Relaxed structures: KAgBrI

Hydrostatic pressure was applied to KAgBrI. The atoms and the lattice relaxed at each pressure.

KAgBrI (R3m), at 0.5 GPa, relaxed in PBE (GPAW):
{"group": "R3m", "cell": {"a": 4.558, "c": 21.92}, "sites": [["Ag", "3a", 0, 0, 0.0012], ["Br", "3a", 0, 0, 0.2583], ["I", "3a", 0, 0, 0.7329], ["K", "3a", 0, 0, 0.5076]]}

KAgBrI (R3m), at 1 GPa, relaxed in PBE (GPAW):
{"group": "R3m", "cell": {"a": 4.526, "c": 21.748}, "sites": [["Ag", "3a", 0, 0, 0.0004], ["Br", "3a", 0, 0, 0.2586], ["I", "3a", 0, 0, 0.7337], ["K", "3a", 0, 0, 0.5074]]}

KAgBrI (R3m), at 1.5 GPa, relaxed in PBE (GPAW):
{"group": "R3m", "cell": {"a": 4.498, "c": 21.589}, "sites": [["Ag", "3a", 0, 0, 0.9998], ["Br", "3a", 0, 0, 0.2587], ["I", "3a", 0, 0, 0.7343], ["K", "3a", 0, 0, 0.5072]]}
